Crystal record: SrCaOS (R3m)

This crystal was built from SrCaOSe (R3m; itself made from CaO by substitution) by replacing Se by S.

Method
Structure relaxed by PBEsol in the program VASP. Also run on that structure: rSCAN (VASP). Relaxed separately: the machine-learned potential SevenNet-l3i5.

Computing times, on virtual CPUs of a shared server
Method | k-points | One run
PBEsol (VASP) | 9×9×9 | 83 s on 1 CPU
rSCAN (VASP) | 9×9×9 | 9.7 min on 1 CPU
SevenNet-l3i5 | n/a | under 1 s on 1 CPU
One run is the wall time to compute the 4-atom cell from scratch, at fixed geometry with those k-points, plus any analysis of its bands, orbitals and charges, which differs between methods.

The formation energy's elemental references include the S8 molecule.

Properties
Property | Method and value
Band gap (eV) | PBEsol gives 2.17, rSCAN gives 2.70
Formation energy (eV/atom) | PBEsol gives −2.442, SevenNet-l3i5 gives −2.361
Volume per atom (Å³) | PBEsol gives 19.54, SevenNet-l3i5 gives 20.37
Bulk modulus (GPa) | SevenNet-l3i5 gives 65
Harmonic-mean electron mass (m_e) | PBEsol gives 0.458
Harmonic-mean hole mass (m_e) | PBEsol gives 0.60

In PBEsol the gap is indirect; the valence edge is mainly S p; the conduction edge is mainly Ca d and Sr d.

Stability
At 0 K, SevenNet-l3i5 finds no imaginary vibration in a supercell of 32 atoms.

Structure
data_SrCaOS
_symmetry_space_group_name_H-M 'R3m'
_symmetry_Int_Tables_number 160
_cell_length_a 3.787
_cell_length_b 3.787
_cell_length_c 18.873
_cell_angle_alpha 90
_cell_angle_beta 90
_cell_angle_gamma 120
loop_
_atom_site_label
_atom_site_fract_x
_atom_site_fract_y
_atom_site_fract_z
O1 0 0 0.2474
Ca1 0 0 0.5095
S1 0 0 0.7552
Sr1 0 0 0.9878

Sr has 3 O at 2.59 and 3 S at 2.90 Å; Ca has 3 O at 2.57 and 3 S at 2.74 Å.